Relaxed structures: Pb15SbS16

A second Sb atom was put on Pb sites at different distances from the first, in Sb-doped PbS. All runs used one cell of 32 atoms, in which the atoms and the lattice relaxed.

Pb15SbS16 (R3m), relaxed in PBEsol:
{"group": "R3m", "cell": {"a": 16.657, "c": 10.209}, "sites": [["Pb", "9b", 0.0832, 0.1664, 0.6671], ["Pb", "9b", 0.1671, 0.3343, 0.3359], ["Pb", "9b", 0.1675, 0.0838, 0.3349], ["Pb", "18c", 0.0832, 0.4161, 0.6656], ["S", "3a", 0, 0, 0.4993], ["S", "9b", 0.0778, 0.1557, 0.1551], ["S", "9b", 0.1647, 0.0824, 0.8347], ["S", "9b", "1/6", 0.3333, 0.8328], ["S", "18c", 0.0835, 0.4165, 0.1661], ["Sb", "3a", 0, 0, 0.0065]]}

Pb7SbS8 (Cm), close pair, relaxed in PBEsol:
{"group": "Cm", "cell": {"a": 11.753, "b": 16.654, "c": 10.168, "beta": 125.3}, "sites": [["Pb", "2a", 0.2488, 0, 0.4991], ["Pb", "2a", 0.4979, 0, 0.998], ["Pb", "4b", 0.1239, 0.1248, 0.7487], ["Pb", "4b", 0.1254, 0.3744, 0.7485], ["Pb", "4b", 0.2513, 0.2503, 0.5027], ["Pb", "4b", 0.374, 0.1253, 0.2477], ["Pb", "4b", 0.3752, 0.3746, 0.2496], ["Pb", "4b", 0.4974, 0.2502, 0.9948], ["S", "2a", 0.0136, 0.5, 0.499], ["S", "2a", 0.2453, 0, 0.9983], ["S", "2a", 0.264, 0.5, 0.9982], ["S", "2a", 0.4948, 0.5, 0.499], ["S", "4b", 0.1159, 0.1163, 0.2299], ["S", "4b", 0.1349, 0.3837, 0.2677], ["S", "4b", 0.2504, 0.25, 0.9995], ["S", "4b", 0.3752, 0.3759, 0.7487], ["S", "4b", 0.3755, 0.1238, 0.7488], ["S", "4b", 0.4995, 0.25, 0.4978], ["Sb", "2a", 0.2457, 0.5, 0.4937], ["Sb", "2a", 0.4999, 0.5, 0.0033]]}

Pb7SbS8 (Cm), far pair, relaxed in PBEsol:
{"group": "Cm", "cell": {"a": 11.816, "b": 16.612, "c": 10.194, "beta": 125.4}, "sites": [["Pb", "2a", 0.2477, 0, 0.4943], ["Pb", "2a", 0.2478, 0.5, 0.4942], ["Pb", "4b", 0.002, 0.25, 0.0016], ["Pb", "4b", 0.1251, 0.3751, 0.7493], ["Pb", "4b", 0.1251, 0.1249, 0.7493], ["Pb", "4b", 0.2481, 0.25, 0.4898], ["Pb", "4b", 0.3748, 0.1246, 0.2484], ["Pb", "4b", 0.3748, 0.3754, 0.2484], ["S", "2a", 0.0021, 0, 0.4999], ["S", "2a", 0.0021, 0.5, 0.4999], ["S", "2a", 0.2235, 0.5, 0.0005], ["S", "2a", 0.2235, 0, 0.0005], ["S", "4b", 0.0029, 0.25, 0.5015], ["S", "4b", 0.127, 0.3747, 0.2504], ["S", "4b", 0.127, 0.1253, 0.2505], ["S", "4b", 0.251, 0.25, 0.9998], ["S", "4b", 0.3841, 0.1166, 0.7665], ["S", "4b", 0.3841, 0.3834, 0.7665], ["Sb", "2a", 0.4925, 0.5, 0.9867], ["Sb", "2a", 0.4926, 0, 0.9868]]}

PbS (R3m), relaxed in PBEsol:
{"group": "R3m", "cell": {"a": 16.696, "c": 10.224}, "sites": [["Pb", "3a", 0, 0, 0.0009], ["Pb", "9b", 0.0001, 0.5001, 0.0011], ["Pb", "9b", 0.0833, 0.1667, 0.668], ["Pb", "9b", 0.1666, 0.0833, 0.3346], ["Pb", "18c", 0.0833, 0.4166, 0.668], ["S", "3a", 0, 0, 0.5012], ["S", "9b", 0, 0.5, 0.5012], ["S", "9b", 0.0834, 0.1668, 0.1682], ["S", "9b", 0.1665, 0.0832, 0.8348], ["S", "18c", 0.0833, 0.4166, 0.168]]}
